Monoclinic ZnInAl10 from first principles

ZnInAl10 was built from ZnGa5 (Cmmm) by replacing Ga by Al, then replacing 50% of the Zn by In in an ordered pattern.

r2SCAN: meta-GGA DFT (VASP), gave the structure
PBEsol: plane-wave DFT (GPAW), relaxed for itself
MACE-MPA-0: machine-learned potential, relaxed for itself

Computing times, on virtual CPUs of a shared AMD EPYC server
Method | k-points | One run
r2SCAN (VASP) | 6×6×6 | not given
PBEsol (GPAW) | 6×6×6 | not given
r2SCAN+D3(BJ)-ATM (our DFT code) | 6×6×6 | 34 s on 1 CPU
MS0 (VASP) | 6×6×6 | not given
HSE06 (our DFT code) | 6×6×6 | 76 s on 4 CPUs
M06-SX (VASP) | 6×6×6 | not given
MACE-MPA-0 | n/a | under 1 s on 1 CPU
One run is the wall time to compute the 12-atom cell from scratch, at fixed geometry with those k-points, plus any analysis of its bands, orbitals and charges, which differs between methods. M06-SX (VASP) takes its exact exchange from every second k-point along each axis.

Optical values are for the mean permittivity over polarisations, from direct transitions, broadened by 0.1 eV or more, and lack excitons, local fields and phonons. They have a k-mesh of their own (8×8×8), which can leave them a few per cent off. Free electrons have Gaussian fillings of 0.2 eV here, and an assumed damping of 0.1 eV. In tests on known metals, the reflectance of orange or red light was typically 5 points off, but up to 30 in coloured ones such as copper and gold. In tests on known crystals, the index and extinction at 193 nm were typically 0.1 off, and at times 0.6.

data_ZnInAl10
_symmetry_space_group_name_H-M 'C2/m'
_symmetry_Int_Tables_number 12
_cell_length_a 8.096
_cell_length_b 8.26
_cell_length_c 6.304
_cell_angle_alpha 90
_cell_angle_beta 108.82
_cell_angle_gamma 90
loop_
_atom_site_label
_atom_site_fract_x
_atom_site_fract_y
_atom_site_fract_z
In1 0 0 0
Zn1 0 0.5 0
Al1 0.25 0.25 0
Al2 0.1702 0 0.6545
Al3 0.3412 0 0.3334
Al4 0.0854 0.2564 0.341

Property | Method and value
Formation energy (eV/atom) | r2SCAN gives 0.078, PBEsol gives 0.055, MACE-MPA-0 gives 0.069
Volume per atom (Å³) | r2SCAN gives 16.63, PBEsol gives 16.89, MACE-MPA-0 gives 17.20
Reflectance at 589 nm (%) | r2SCAN gives 88.0, PBEsol gives 91.1
Refractive index at 589 nm | r2SCAN gives 1.65, PBEsol gives 1.17
Extinction coefficient at 193 nm | r2SCAN gives 2.23, PBEsol gives 2.17
Bulk modulus (GPa) | MACE-MPA-0 gives 76

It has no band gap in r2SCAN, and the states at the Fermi level are mainly Al p and Al s. It has none in HSE06 or M06-SX either.

At 0 K, MACE-MPA-0 finds no imaginary vibration at the zone centre. In r2SCAN it is unstable against its elements.